Relaxed structures: AuCuSn2

A uniaxial stress strained AuCuSn2 along [1-100]. Positive strain is tensile. The atoms and the rest of the lattice relaxed, so that the only stress is the imposed one.

AuCuSn2 (P-3m1), -3% uniaxial strain along [1-100], relaxed in PBEsol (VASP):
{"group": "C2/m", "cell": {"a": 7.109, "b": 4.32, "c": 5.25, "beta": 90.42}, "sites": [["Au", "2a", 0, 0, 0], ["Cu", "2c", 0, 0, 0.5], ["Sn", "4i", 0.1597, 0.5, 0.2717]]}

AuCuSn2 (P-3m1), -1.5% uniaxial strain along [1-100], relaxed in PBEsol (VASP):
{"group": "C2/m", "cell": {"a": 7.219, "b": 4.278, "c": 5.24, "beta": 90.21}, "sites": [["Au", "2a", 0, 0, 0], ["Cu", "2c", 0, 0, 0.5], ["Sn", "4i", 0.163, 0.5, 0.2718]]}

AuCuSn2 (P-3m1), +1.5% uniaxial strain along [1-100], relaxed in PBEsol (VASP):
{"group": "C2/m", "cell": {"a": 7.439, "b": 4.186, "c": 5.226, "beta": 90.15}, "sites": [["Au", "2a", 0, 0, 0], ["Cu", "2c", 0, 0, 0.5], ["Sn", "4i", 0.1701, 0.5, 0.7284]]}

AuCuSn2 (P-3m1), +3% uniaxial strain along [1-100], relaxed in PBEsol (VASP):
{"group": "C2/m", "cell": {"a": 7.549, "b": 4.15, "c": 5.214, "beta": 90.32}, "sites": [["Au", "2a", 0, 0, 0], ["Cu", "2c", 0, 0, 0.5], ["Sn", "4i", 0.1731, 0.5, 0.7296]]}

AuCuSn2 (P-3m1), +3% uniaxial strain along [1-100], other dimensions held, relaxed in PBEsol (VASP):
{"group": "C2/m", "cell": {"a": 7.549, "b": 4.231, "c": 5.234, "beta": 90.0}, "sites": [["Au", "2a", 0, 0, 0], ["Cu", "2c", 0, 0, 0.5], ["Sn", "4i", 0.1704, 0.5, 0.7302]]}
